Tetragonal Na2BaV4O12 from first principles

The starting structure is that of Cs2SrV4O12 (P4/mmm), with Cs replaced by Na, and Sr replaced by Ba.

VASP relaxed the atoms and the lattice in PBE+U, with PBE PAW potentials (O, Na_pv, V_pv, Ba_sv_GW), a 520 eV cutoff, Gaussian smearing of 0.05 eV, U = 3.25 eV on V d and 3×3×4 k-points along the computed cell's own vectors. r2SCAN was run once at that geometry, with no U, from the same starting spins. The spins are collinear and spin–orbit coupling is left out, so no moment has an orbital part. An atom's moment is the part within a sphere round it, so the atoms' moments needn't add up to the cell's.

Computing times, on virtual CPUs of a shared Intel Xeon server
Method | k-points | Work | Runs | Total CPU time
PBE+U (VASP) | 3×3×4 | 1 cell of 19 atoms, relaxed | 4 | 64 min
r2SCAN (VASP) | 3×3×4 | 1 cell of 19 atoms, fixed geometry | 1 | 48 min
A total includes any relaxation, mostly from another method's geometry, and further runs for band edges, spin states, other properties or references, whose cells and meshes can differ.

A machine-learned potential finds that the relaxed structure, once disturbed, distorts and gains about 93 meV per atom or more. The PBE+U formation energy is against the pure elements, each relaxed by the same method but with no U on V. It includes the fitted corrections of Wang et al. (2021) that the Materials Project uses: −0.687 eV for each O and −1.700 eV for each V. In a test on known compounds, such values lay typically 0.05 eV per atom from measured enthalpies, and over 0.18 in one case of ten. It doesn't show whether the crystal is stable against other compounds.

The crystal is tetragonal (P4/mmm). Its 19-atom cell in extended XYZ format, in Å:
19
Lattice="8.1468 0 0 0 8.1468 0 0 0 5.6647" pbc="T T T"
O 5.703 5.703 4.276
O 2.444 2.444 4.276
O 5.703 2.444 4.276
O 2.444 5.703 4.276
O 2.444 5.703 1.389
O 2.444 2.444 1.389
O 5.703 5.703 1.389
O 5.703 2.444 1.389
O 2.124 0 0
O 0 2.124 0
O 0 6.023 0
O 6.023 0 0
Na 0 4.073 2.832
Na 4.073 0 2.832
V 1.78 1.78 0
V 6.367 1.78 0
V 1.78 6.367 0
V 6.367 6.367 0
Ba 4.073 4.073 2.832

Spin moments in μB, in the same order of atoms:
PBE+U: 0.00 0.00 0.00 0.00 0.00 0.00 0.00 0.00 0.00 0.00 0.00 0.00 0.00 0.00 0.00 0.00 0.00 0.00 0.00
r2SCAN: 0.00 0.00 0.00 0.00 0.00 0.00 0.00 0.00 0.00 0.00 0.00 0.00 0.00 0.00 0.00 0.00 0.00 0.00 0.00

Net spin moment of the 19-atom cell: PBE+U gives 0.00 μB, r2SCAN gives 0.00 μB
Formation energy: PBE+U gives −2.442 eV/atom
Volume: PBE+U gives 19.79 Å³ per atom

In PBE+U the state given has no atom with a moment of 0.1 μB or more, and a gap at the computed k-points. Its spins started with sizes of 3 μB on V. The crystal was first relaxed from a start with parallel spins, and two other patterns of signs were then tried at that geometry. Both ended with much the same moments as the first. An order that wasn't tried may lie lower. The relaxation kept the symmetry of the atoms and their starting spins. Any distortions of under 0.02 Å were then averaged out.